Relaxed structures: TaSn3SSe7

Biaxial strain was applied to TaSn3SSe7 in the (0001) plane. Positive strain is tensile. The atoms and the rest of the lattice relaxed, so that the only stress is the imposed one.

TaSn3SSe7 (P3m1), relaxed in rVV10 (our DFT code):
{"group": "P3m1", "cell": {"a": 3.808, "c": 24.483}, "sites": [["S", "1b", "1/3", "2/3", 0.5689], ["Se", "1b", "1/3", "2/3", 0.0633], ["Se", "1b", "1/3", "2/3", 0.3194], ["Se", "1b", "1/3", "2/3", 0.8092], ["Se", "1c", "2/3", "1/3", 0.1846], ["Se", "1c", "2/3", "1/3", 0.4411], ["Se", "1c", "2/3", "1/3", 0.683], ["Se", "1c", "2/3", "1/3", 0.9285], ["Sn", "1a", 0, 0, 0.252], ["Sn", "1a", 0, 0, 0.508], ["Sn", "1a", 0, 0, 0.996], ["Ta", "1a", 0, 0, 0.746]]}

TaSn3SSe7 (P3m1), relaxed in BEEF-vdW (VASP):
{"group": "P3m1", "cell": {"a": 3.788, "c": 26.768}, "sites": [["S", "1b", "1/3", "2/3", 0.5639], ["Se", "1b", "1/3", "2/3", 0.0555], ["Se", "1b", "1/3", "2/3", 0.3127], ["Se", "1b", "1/3", "2/3", 0.8045], ["Se", "1c", "2/3", "1/3", 0.1905], ["Se", "1c", "2/3", "1/3", 0.4481], ["Se", "1c", "2/3", "1/3", 0.6896], ["Se", "1c", "2/3", "1/3", 0.9332], ["Sn", "1a", 0, 0, 0.2516], ["Sn", "1a", 0, 0, 0.5089], ["Sn", "1a", 0, 0, 0.9944], ["Ta", "1a", 0, 0, 0.747]]}

TaSn3SSe7 (P3m1), relaxed in HSE06+D3(BJ) (our DFT code):
{"group": "P3m1", "cell": {"a": 3.672, "c": 23.785}, "sites": [["S", "1b", "1/3", "2/3", 0.5696], ["Se", "1b", "1/3", "2/3", 0.0622], ["Se", "1b", "1/3", "2/3", 0.319], ["Se", "1b", "1/3", "2/3", 0.8115], ["Se", "1c", "2/3", "1/3", 0.1843], ["Se", "1c", "2/3", "1/3", 0.4419], ["Se", "1c", "2/3", "1/3", 0.6819], ["Se", "1c", "2/3", "1/3", 0.9275], ["Sn", "1a", 0, 0, 0.2517], ["Sn", "1a", 0, 0, 0.5089], ["Sn", "1a", 0, 0, 0.9948], ["Ta", "1a", 0, 0, 0.7466]]}

TaSn3SSe7 (P3m1), -1% biaxial strain in the (0001) plane, relaxed in r2SCAN+D3(BJ) (our DFT code):
{"group": "P3m1", "cell": {"a": 3.687, "c": 24.933}, "sites": [["S", "1b", "1/3", "2/3", 0.5673], ["Se", "1b", "1/3", "2/3", 0.06], ["Se", "1b", "1/3", "2/3", 0.3167], ["Se", "1b", "1/3", "2/3", 0.8085], ["Se", "1c", "2/3", "1/3", 0.1869], ["Se", "1c", "2/3", "1/3", 0.4439], ["Se", "1c", "2/3", "1/3", 0.6846], ["Se", "1c", "2/3", "1/3", 0.9302], ["Sn", "1a", 0, 0, 0.2517], ["Sn", "1a", 0, 0, 0.5085], ["Sn", "1a", 0, 0, 0.9952], ["Ta", "1a", 0, 0, 0.7465]]}

TaSn3SSe7 (P3m1), -1% biaxial strain in the (0001) plane, relaxed in rVV10 (our DFT code):
{"group": "P3m1", "cell": {"a": 3.77, "c": 24.69}, "sites": [["S", "1b", "1/3", "2/3", 0.569], ["Se", "1b", "1/3", "2/3", 0.063], ["Se", "1b", "1/3", "2/3", 0.3193], ["Se", "1b", "1/3", "2/3", 0.8094], ["Se", "1c", "2/3", "1/3", 0.1846], ["Se", "1c", "2/3", "1/3", 0.4413], ["Se", "1c", "2/3", "1/3", 0.6829], ["Se", "1c", "2/3", "1/3", 0.9284], ["Sn", "1a", 0, 0, 0.2519], ["Sn", "1a", 0, 0, 0.5082], ["Sn", "1a", 0, 0, 0.9958], ["Ta", "1a", 0, 0, 0.7461]]}

TaSn3SSe7 (P3m1), -1% biaxial strain in the (0001) plane, relaxed in BEEF-vdW (VASP):
{"group": "P3m1", "cell": {"a": 3.75, "c": 26.922}, "sites": [["S", "1b", "1/3", "2/3", 0.5641], ["Se", "1b", "1/3", "2/3", 0.0553], ["Se", "1b", "1/3", "2/3", 0.3128], ["Se", "1b", "1/3", "2/3", 0.8049], ["Se", "1c", "2/3", "1/3", 0.1905], ["Se", "1c", "2/3", "1/3", 0.4482], ["Se", "1c", "2/3", "1/3", 0.6893], ["Se", "1c", "2/3", "1/3", 0.9329], ["Sn", "1a", 0, 0, 0.2516], ["Sn", "1a", 0, 0, 0.5091], ["Sn", "1a", 0, 0, 0.9942], ["Ta", "1a", 0, 0, 0.7471]]}

TaSn3SSe7 (P3m1), -1% biaxial strain in the (0001) plane, relaxed in HSE06+D3(BJ) (our DFT code):
{"group": "P3m1", "cell": {"a": 3.635, "c": 23.944}, "sites": [["S", "1b", "1/3", "2/3", 0.5697], ["Se", "1b", "1/3", "2/3", 0.0623], ["Se", "1b", "1/3", "2/3", 0.3191], ["Se", "1b", "1/3", "2/3", 0.8118], ["Se", "1c", "2/3", "1/3", 0.1842], ["Se", "1c", "2/3", "1/3", 0.4417], ["Se", "1c", "2/3", "1/3", 0.6818], ["Se", "1c", "2/3", "1/3", 0.9274], ["Sn", "1a", 0, 0, 0.2516], ["Sn", "1a", 0, 0, 0.5089], ["Sn", "1a", 0, 0, 0.9948], ["Ta", "1a", 0, 0, 0.7468]]}

TaSn3SSe7 (P3m1), -0.5% biaxial strain in the (0001) plane, relaxed in r2SCAN+D3(BJ) (our DFT code):
{"group": "P3m1", "cell": {"a": 3.705, "c": 24.852}, "sites": [["S", "1b", "1/3", "2/3", 0.5672], ["Se", "1b", "1/3", "2/3", 0.06], ["Se", "1b", "1/3", "2/3", 0.3167], ["Se", "1b", "1/3", "2/3", 0.8084], ["Se", "1c", "2/3", "1/3", 0.1869], ["Se", "1c", "2/3", "1/3", 0.4439], ["Se", "1c", "2/3", "1/3", 0.6847], ["Se", "1c", "2/3", "1/3", 0.9302], ["Sn", "1a", 0, 0, 0.2518], ["Sn", "1a", 0, 0, 0.5085], ["Sn", "1a", 0, 0, 0.9952], ["Ta", "1a", 0, 0, 0.7465]]}

TaSn3SSe7 (P3m1), -0.5% biaxial strain in the (0001) plane, relaxed in rVV10 (our DFT code):
{"group": "P3m1", "cell": {"a": 3.789, "c": 24.588}, "sites": [["S", "1b", "1/3", "2/3", 0.5689], ["Se", "1b", "1/3", "2/3", 0.0631], ["Se", "1b", "1/3", "2/3", 0.3194], ["Se", "1b", "1/3", "2/3", 0.8093], ["Se", "1c", "2/3", "1/3", 0.1846], ["Se", "1c", "2/3", "1/3", 0.4412], ["Se", "1c", "2/3", "1/3", 0.683], ["Se", "1c", "2/3", "1/3", 0.9284], ["Sn", "1a", 0, 0, 0.252], ["Sn", "1a", 0, 0, 0.5081], ["Sn", "1a", 0, 0, 0.9959], ["Ta", "1a", 0, 0, 0.746]]}

TaSn3SSe7 (P3m1), -0.5% biaxial strain in the (0001) plane, relaxed in BEEF-vdW (VASP):
{"group": "P3m1", "cell": {"a": 3.769, "c": 26.851}, "sites": [["S", "1b", "1/3", "2/3", 0.5639], ["Se", "1b", "1/3", "2/3", 0.0556], ["Se", "1b", "1/3", "2/3", 0.3128], ["Se", "1b", "1/3", "2/3", 0.8045], ["Se", "1c", "2/3", "1/3", 0.1905], ["Se", "1c", "2/3", "1/3", 0.4481], ["Se", "1c", "2/3", "1/3", 0.6893], ["Se", "1c", "2/3", "1/3", 0.9333], ["Sn", "1a", 0, 0, 0.2517], ["Sn", "1a", 0, 0, 0.5089], ["Sn", "1a", 0, 0, 0.9945], ["Ta", "1a", 0, 0, 0.7469]]}

TaSn3SSe7 (P3m1), -0.5% biaxial strain in the (0001) plane, relaxed in HSE06+D3(BJ) (our DFT code):
{"group": "P3m1", "cell": {"a": 3.653, "c": 23.866}, "sites": [["S", "1b", "1/3", "2/3", 0.5696], ["Se", "1b", "1/3", "2/3", 0.0622], ["Se", "1b", "1/3", "2/3", 0.3191], ["Se", "1b", "1/3", "2/3", 0.8117], ["Se", "1c", "2/3", "1/3", 0.1843], ["Se", "1c", "2/3", "1/3", 0.4418], ["Se", "1c", "2/3", "1/3", 0.6819], ["Se", "1c", "2/3", "1/3", 0.9274], ["Sn", "1a", 0, 0, 0.2517], ["Sn", "1a", 0, 0, 0.5089], ["Sn", "1a", 0, 0, 0.9948], ["Ta", "1a", 0, 0, 0.7467]]}

TaSn3SSe7 (P3m1), +0.5% biaxial strain in the (0001) plane, relaxed in r2SCAN+D3(BJ) (our DFT code):
{"group": "P3m1", "cell": {"a": 3.743, "c": 24.684}, "sites": [["S", "1b", "1/3", "2/3", 0.5672], ["Se", "1b", "1/3", "2/3", 0.06], ["Se", "1b", "1/3", "2/3", 0.3166], ["Se", "1b", "1/3", "2/3", 0.808], ["Se", "1c", "2/3", "1/3", 0.1869], ["Se", "1c", "2/3", "1/3", 0.4441], ["Se", "1c", "2/3", "1/3", 0.6849], ["Se", "1c", "2/3", "1/3", 0.9303], ["Sn", "1a", 0, 0, 0.2518], ["Sn", "1a", 0, 0, 0.5086], ["Sn", "1a", 0, 0, 0.9952], ["Ta", "1a", 0, 0, 0.7464]]}

TaSn3SSe7 (P3m1), +0.5% biaxial strain in the (0001) plane, relaxed in rVV10 (our DFT code):
{"group": "P3m1", "cell": {"a": 3.827, "c": 24.377}, "sites": [["S", "1b", "1/3", "2/3", 0.5688], ["Se", "1b", "1/3", "2/3", 0.0635], ["Se", "1b", "1/3", "2/3", 0.3195], ["Se", "1b", "1/3", "2/3", 0.809], ["Se", "1c", "2/3", "1/3", 0.1845], ["Se", "1c", "2/3", "1/3", 0.441], ["Se", "1c", "2/3", "1/3", 0.6831], ["Se", "1c", "2/3", "1/3", 0.9286], ["Sn", "1a", 0, 0, 0.252], ["Sn", "1a", 0, 0, 0.5079], ["Sn", "1a", 0, 0, 0.9962], ["Ta", "1a", 0, 0, 0.746]]}

TaSn3SSe7 (P3m1), +0.5% biaxial strain in the (0001) plane, relaxed in BEEF-vdW (VASP):
{"group": "P3m1", "cell": {"a": 3.807, "c": 26.686}, "sites": [["S", "1b", "1/3", "2/3", 0.564], ["Se", "1b", "1/3", "2/3", 0.0555], ["Se", "1b", "1/3", "2/3", 0.3127], ["Se", "1b", "1/3", "2/3", 0.8041], ["Se", "1c", "2/3", "1/3", 0.1905], ["Se", "1c", "2/3", "1/3", 0.4484], ["Se", "1c", "2/3", "1/3", 0.6896], ["Se", "1c", "2/3", "1/3", 0.9333], ["Sn", "1a", 0, 0, 0.2516], ["Sn", "1a", 0, 0, 0.5091], ["Sn", "1a", 0, 0, 0.9944], ["Ta", "1a", 0, 0, 0.7468]]}

TaSn3SSe7 (P3m1), +0.5% biaxial strain in the (0001) plane, relaxed in HSE06+D3(BJ) (our DFT code):
{"group": "P3m1", "cell": {"a": 3.69, "c": 23.703}, "sites": [["S", "1b", "1/3", "2/3", 0.5695], ["Se", "1b", "1/3", "2/3", 0.0622], ["Se", "1b", "1/3", "2/3", 0.319], ["Se", "1b", "1/3", "2/3", 0.8113], ["Se", "1c", "2/3", "1/3", 0.1844], ["Se", "1c", "2/3", "1/3", 0.4419], ["Se", "1c", "2/3", "1/3", 0.682], ["Se", "1c", "2/3", "1/3", 0.9275], ["Sn", "1a", 0, 0, 0.2517], ["Sn", "1a", 0, 0, 0.5089], ["Sn", "1a", 0, 0, 0.9948], ["Ta", "1a", 0, 0, 0.7466]]}

TaSn3SSe7 (P3m1), +1% biaxial strain in the (0001) plane, relaxed in r2SCAN+D3(BJ) (our DFT code):
{"group": "P3m1", "cell": {"a": 3.761, "c": 24.597}, "sites": [["S", "1b", "1/3", "2/3", 0.5673], ["Se", "1b", "1/3", "2/3", 0.0599], ["Se", "1b", "1/3", "2/3", 0.3167], ["Se", "1b", "1/3", "2/3", 0.8079], ["Se", "1c", "2/3", "1/3", 0.187], ["Se", "1c", "2/3", "1/3", 0.4442], ["Se", "1c", "2/3", "1/3", 0.685], ["Se", "1c", "2/3", "1/3", 0.9302], ["Sn", "1a", 0, 0, 0.2518], ["Sn", "1a", 0, 0, 0.5087], ["Sn", "1a", 0, 0, 0.9951], ["Ta", "1a", 0, 0, 0.7464]]}

TaSn3SSe7 (P3m1), +1% biaxial strain in the (0001) plane, relaxed in rVV10 (our DFT code):
{"group": "P3m1", "cell": {"a": 3.846, "c": 24.269}, "sites": [["S", "1b", "1/3", "2/3", 0.5687], ["Se", "1b", "1/3", "2/3", 0.0637], ["Se", "1b", "1/3", "2/3", 0.3196], ["Se", "1b", "1/3", "2/3", 0.8089], ["Se", "1c", "2/3", "1/3", 0.1845], ["Se", "1c", "2/3", "1/3", 0.4408], ["Se", "1c", "2/3", "1/3", 0.6831], ["Se", "1c", "2/3", "1/3", 0.9287], ["Sn", "1a", 0, 0, 0.252], ["Sn", "1a", 0, 0, 0.5078], ["Sn", "1a", 0, 0, 0.9963], ["Ta", "1a", 0, 0, 0.7459]]}

TaSn3SSe7 (P3m1), +1% biaxial strain in the (0001) plane, relaxed in BEEF-vdW (VASP):
{"group": "P3m1", "cell": {"a": 3.825, "c": 26.614}, "sites": [["S", "1b", "1/3", "2/3", 0.5641], ["Se", "1b", "1/3", "2/3", 0.0551], ["Se", "1b", "1/3", "2/3", 0.3127], ["Se", "1b", "1/3", "2/3", 0.8041], ["Se", "1c", "2/3", "1/3", 0.1906], ["Se", "1c", "2/3", "1/3", 0.4485], ["Se", "1c", "2/3", "1/3", 0.6899], ["Se", "1c", "2/3", "1/3", 0.933], ["Sn", "1a", 0, 0, 0.2517], ["Sn", "1a", 0, 0, 0.5092], ["Sn", "1a", 0, 0, 0.9942], ["Ta", "1a", 0, 0, 0.747]]}

TaSn3SSe7 (P3m1), +1% biaxial strain in the (0001) plane, relaxed in HSE06+D3(BJ) (our DFT code):
{"group": "P3m1", "cell": {"a": 3.708, "c": 23.618}, "sites": [["S", "1b", "1/3", "2/3", 0.5695], ["Se", "1b", "1/3", "2/3", 0.0622], ["Se", "1b", "1/3", "2/3", 0.319], ["Se", "1b", "1/3", "2/3", 0.8112], ["Se", "1c", "2/3", "1/3", 0.1845], ["Se", "1c", "2/3", "1/3", 0.442], ["Se", "1c", "2/3", "1/3", 0.6821], ["Se", "1c", "2/3", "1/3", 0.9276], ["Sn", "1a", 0, 0, 0.2517], ["Sn", "1a", 0, 0, 0.509], ["Sn", "1a", 0, 0, 0.9949], ["Ta", "1a", 0, 0, 0.7466]]}

TaSn3SSe7 (P3m1), +1% biaxial strain in the (0001) plane, other dimensions held, relaxed in r2SCAN+D3(BJ) (our DFT code):
{"group": "P3m1", "cell": {"a": 3.761, "c": 24.77}, "sites": [["S", "1b", "1/3", "2/3", 0.5669], ["Se", "1b", "1/3", "2/3", 0.0595], ["Se", "1b", "1/3", "2/3", 0.3163], ["Se", "1b", "1/3", "2/3", 0.8075], ["Se", "1c", "2/3", "1/3", 0.1874], ["Se", "1c", "2/3", "1/3", 0.4446], ["Se", "1c", "2/3", "1/3", 0.6854], ["Se", "1c", "2/3", "1/3", 0.9306], ["Sn", "1a", 0, 0, 0.2518], ["Sn", "1a", 0, 0, 0.5087], ["Sn", "1a", 0, 0, 0.9951], ["Ta", "1a", 0, 0, 0.7464]]}

TaSn3SSe7 (P3m1), +1% biaxial strain in the (0001) plane, other dimensions held, relaxed in rVV10 (our DFT code):
{"group": "P3m1", "cell": {"a": 3.846, "c": 24.483}, "sites": [["S", "1b", "1/3", "2/3", 0.5684], ["Se", "1b", "1/3", "2/3", 0.063], ["Se", "1b", "1/3", "2/3", 0.3191], ["Se", "1b", "1/3", "2/3", 0.8084], ["Se", "1c", "2/3", "1/3", 0.185], ["Se", "1c", "2/3", "1/3", 0.4415], ["Se", "1c", "2/3", "1/3", 0.6836], ["Se", "1c", "2/3", "1/3", 0.9289], ["Sn", "1a", 0, 0, 0.252], ["Sn", "1a", 0, 0, 0.508], ["Sn", "1a", 0, 0, 0.9961], ["Ta", "1a", 0, 0, 0.7459]]}

TaSn3SSe7 (P3m1), +1% biaxial strain in the (0001) plane, other dimensions held, relaxed in BEEF-vdW (VASP):
{"group": "P3m1", "cell": {"a": 3.825, "c": 26.762}, "sites": [["S", "1b", "1/3", "2/3", 0.5636], ["Se", "1b", "1/3", "2/3", 0.0554], ["Se", "1b", "1/3", "2/3", 0.3123], ["Se", "1b", "1/3", "2/3", 0.8034], ["Se", "1c", "2/3", "1/3", 0.1908], ["Se", "1c", "2/3", "1/3", 0.4487], ["Se", "1c", "2/3", "1/3", 0.6898], ["Se", "1c", "2/3", "1/3", 0.934], ["Sn", "1a", 0, 0, 0.2515], ["Sn", "1a", 0, 0, 0.509], ["Sn", "1a", 0, 0, 0.9948], ["Ta", "1a", 0, 0, 0.7466]]}

TaSn3SSe7 (P3m1), +1% biaxial strain in the (0001) plane, other dimensions held, relaxed in HSE06+D3(BJ) (our DFT code):
{"group": "P3m1", "cell": {"a": 3.708, "c": 23.786}, "sites": [["S", "1b", "1/3", "2/3", 0.5692], ["Se", "1b", "1/3", "2/3", 0.0616], ["Se", "1b", "1/3", "2/3", 0.3186], ["Se", "1b", "1/3", "2/3", 0.8108], ["Se", "1c", "2/3", "1/3", 0.1848], ["Se", "1c", "2/3", "1/3", 0.4425], ["Se", "1c", "2/3", "1/3", 0.6825], ["Se", "1c", "2/3", "1/3", 0.9278], ["Sn", "1a", 0, 0, 0.2517], ["Sn", "1a", 0, 0, 0.5091], ["Sn", "1a", 0, 0, 0.9947], ["Ta", "1a", 0, 0, 0.7466]]}
